Relaxed structures: TaNbN2

In TaNbN2, every N atom was replaced by C or P. Each began in the structure of TaNbN2, and the atoms and the lattice relaxed within its symmetry.

TaNbN2 (P-3m1), unstable to distortion according to a learned potential, relaxed in PBEsol (VASP):
{"group": "P-3m1", "cell": {"a": 2.944, "c": 11.286}, "sites": [["N", "1a", 0, 0, 0], ["N", "1b", 0, 0, 0.5], ["N", "2d", "1/3", "2/3", 0.7478], ["Nb", "2d", "1/3", "2/3", 0.1216], ["Ta", "2d", "1/3", "2/3", 0.377]]}

TaNbC2 (P-3m1), held on the lattice of TaNbN2, relaxed in PBEsol (VASP):
{"group": "P-3m1", "cell": {"a": 2.944, "c": 11.286}, "sites": [["C", "1a", 0, 0, 0], ["C", "1b", 0, 0, 0.5], ["C", "2d", "1/3", "2/3", 0.7488], ["Nb", "2d", "1/3", "2/3", 0.1168], ["Ta", "2d", "1/3", "2/3", 0.3824]]}
